NbWPd8 (P4/n)

NbWPd8 was derived from NbPd4 (I4/m) by making a 2 + 2 superlattice of Nb and W (001) planes.

Method
r2SCAN: meta-GGA DFT (VASP), gave the structure
HSE06: hybrid DFT (VASP), at the r2SCAN geometry
PBEsol: plane-wave DFT (VASP), relaxed for itself

Computing times, on virtual CPUs of a shared Intel Xeon server
Method | k-points | One run
r2SCAN (VASP) | 5×5×4 | not given
r2SCAN (GPAW) | 5×5×4 | 9.9 min on 8 CPUs
PBEsol (VASP) | 5×5×4 | not given
HSE06 (VASP) | 6×6×4 | not given
One run is the wall time to compute the 20-atom cell from scratch, at fixed geometry with those k-points, plus any analysis of its bands, orbitals and charges, which differs between methods. HSE06 (VASP) takes its exact exchange from every second k-point along each axis.

HSE06 tends to make a metal's bands too wide and its moments too large, so a GGA is often nearer to measurement. The density of states is a broadened average over interpolated bands, and can be 20% or more from the value at the Fermi level itself.

Structure
The crystal is tetragonal (P4/n). Its primitive cell in POSCAR format:
NbWPd8
1.0
6.2711 0 0
0 6.2711 0
0 0 7.6678
W Nb Pd
2 2 16
Direct
0 0 0.0002
0.5 0.5 0.2498
0 0 0.4999
0.5 0.5 0.7501
0.7949 0.6031 0.0014
0.7952 0.5983 0.4985
0.2949 0.1031 0.2486
0.2952 0.0983 0.7515
0.2051 0.3969 0.0014
0.2048 0.4017 0.4985
0.7051 0.8969 0.2486
0.7048 0.9017 0.7515
0.3969 0.7949 0.0014
0.4017 0.7952 0.4985
0.8969 0.2949 0.2486
0.9017 0.2952 0.7515
0.6031 0.2051 0.0014
0.5983 0.2048 0.4985
0.1031 0.7051 0.2486
0.0983 0.7048 0.7515

Properties
Property | r2SCAN | HSE06 | PBEsol
Formation energy (eV/atom) | −0.227 | n/a | −0.258
Volume per atom (Å³) | 15.08 | n/a | 14.71
Density of states within 0.4 eV of E_F (states/eV per atom) | 0.69 | 0.49 | 0.74

It has no band gap in r2SCAN. It has none in HSE06 either.

Stability
At 0 K, the machine-learned potential PET-OMAD-S finds no imaginary vibration in a supercell of 80 atoms.